Orthorhombic Li3PS2Se2 from first principles

The starting structure is that of Li3PS4 (I-42m), with half of the S replaced by Se in one ordered arrangement.

The geometry is from PBE (Quantum ESPRESSO, 40 Ry cutoff) under symmetry constraints. Single-point runs followed with the hybrid HSE06@PBE (GPAW). Values from the machine-learned potential PET-OMAD-S follow a separate relaxation.

Computing times, on virtual CPUs of a shared server
Method | k-points | One run
PBE (Quantum ESPRESSO) | 5×5×5 | 2.4 min on 2 CPUs
HSE06@PBE (GPAW) | 3×3×3 | not given
PET-OMAD-S | n/a | under 1 s on 1 CPU
One run is the wall time to compute the 8-atom cell from scratch, at fixed geometry with those k-points, plus any analysis of its bands, orbitals and charges, which differs between methods.

The HSE06@PBE k-mesh misses a band edge, which was reached by a step of 0.32 eV along the PBE bands. The formation energy's elemental references include orthorhombic P and the S8 molecule. A review of the runs doubts the band gap from HSE06@PBE (GPAW), as the step to a band edge, which was taken from another method's bands, may not hold here.

data_Li3PS2Se2
_symmetry_space_group_name_H-M 'Fmm2'
_symmetry_Int_Tables_number 42
_cell_length_a 8.157
_cell_length_b 8.193
_cell_length_c 10.345
_cell_angle_alpha 90
_cell_angle_beta 90
_cell_angle_gamma 90
loop_
_atom_site_label
_atom_site_fract_x
_atom_site_fract_y
_atom_site_fract_z
Li1 0 0 0.4875
Li2 0.25 0.25 0.2604
P1 0 0 0.9946
S1 0.2922 0 0.3793
Se1 0 0.2224 0.1192

Band gap (eV): PBE gives 2.25, HSE06@PBE gives 3.27
Formation energy (eV/atom): PBE gives −0.852, PET-OMAD-S gives −0.844
Volume per atom (Å³): PBE gives 21.61, PET-OMAD-S gives 20.70
Bulk modulus (GPa): PET-OMAD-S gives 31
Shear modulus (GPa): PET-OMAD-S gives 9

In PBE the gap is direct; the valence edge is mainly Se p and S p; the conduction edge is mainly Se p and P s.

At 0 K, PBE in the program GPAW finds no imaginary vibration at the zone centre.